Relaxed structures: IrO2

In IrO2, one O atom in 16 was replaced by N or F. All runs used one cell of 24 atoms, in which the atoms and the lattice relaxed.

N substituting for O in IrO2 (P42/mnm), 1 in 16, relaxed in PBE (VASP):
{"group": "Imm2", "cell": {"a": 6.431, "b": 12.744, "c": 6.419}, "sites": [["Ir", "2a", 0, 0, 0.9865], ["Ir", "2b", 0, 0.5, 0.9999], ["Ir", "4d", 0, 0.1221, 0.5057], ["Ir", "4d", 0, 0.2505, 0.0011], ["Ir", "4d", 0, 0.3745, 0.5007], ["N", "2a", 0, 0, 0.6897], ["O", "2a", 0, 0, 0.3078], ["O", "2b", 0, 0.5, 0.3086], ["O", "2b", 0, 0.5, 0.6923], ["O", "4d", 0, 0.2492, 0.6932], ["O", "4d", 0, 0.2509, 0.3088], ["O", "8e", 0.1911, 0.3754, 0.9997], ["O", "8e", 0.1916, 0.1257, 0.9993]]}
